Crystal record: MgTaRuIr (F-43m)

The starting structure is a calculated one from the Open Quantum Materials Database.

How was it computed?
We optimised the atoms and lattice with plane-wave r2SCAN in our DFT code, keeping the symmetry. We then ran the hybrid HSE06 (our DFT code) on the result. For comparison we relaxed it with PBEsol (our DFT code) and the machine-learned potential PET-OMAD-S.

Computing times, on virtual CPUs of a shared AMD EPYC server
Method | k-points | One run
r2SCAN (our DFT code) | 8×8×8 | 26 s on 1 CPU
r2SCAN (VASP) | 8×8×8 | not given
PBEsol (our DFT code) | 8×8×8 | 17 s on 1 CPU
r2SCAN+D3(BJ)-ATM+SOC (our DFT code) | 8×8×8 | 45 s on 1 CPU
HISS (our DFT code) | 4×4×4 | 51 s on 1 CPU
HSE06 (our DFT code) | 4×4×4 | 28 s on 1 CPU
HSE06 (VASP) | 4×4×4 | not given
PET-OMAD-S | n/a | under 1 s on 1 CPU
One run is the wall time to compute the 4-atom cell from scratch, at fixed geometry with those k-points, plus any analysis of its bands, orbitals and charges, which differs between methods.

Spin-orbit coupling is left out of the properties listed below, though the crystal holds Ir.

Where are the atoms?
The crystal is cubic, F-43m (No. 216), with a = 6.234 Å. Its sites are Mg 4a (0, 0, 0); Ru 4c (1/4, 1/4, 1/4); Ta 4b (0, 0, 1/2); Ir 4d (1/4, 1/4, 3/4).

What is known of its stability?
At 0 K, PBEsol finds no imaginary vibration at the zone centre.

What does the calculation predict?
Property | r2SCAN | HSE06 | PBEsol | PET-OMAD-S
Band gap (eV) | 0.08 | 0.47 | 0.00 | n/a
Formation energy (eV/atom) | −0.631 | n/a | −0.510 | −0.503
Volume per atom (Å³) | 15.14 | n/a | 14.97 | 14.94
Bulk modulus (GPa) | n/a | n/a | 233 | 219
Shear modulus (GPa) | n/a | n/a | 125 | 112
Debye temperature from elasticity (K) | n/a | n/a | 404 | 383
Highest TO phonon at Γ (cm⁻¹) | n/a | n/a | 335 | 330

The r2SCAN gap is so narrow that the bands may be crossed or inverted. The hybrid HISS in our DFT code disagrees on the band gap, giving 0.83 eV.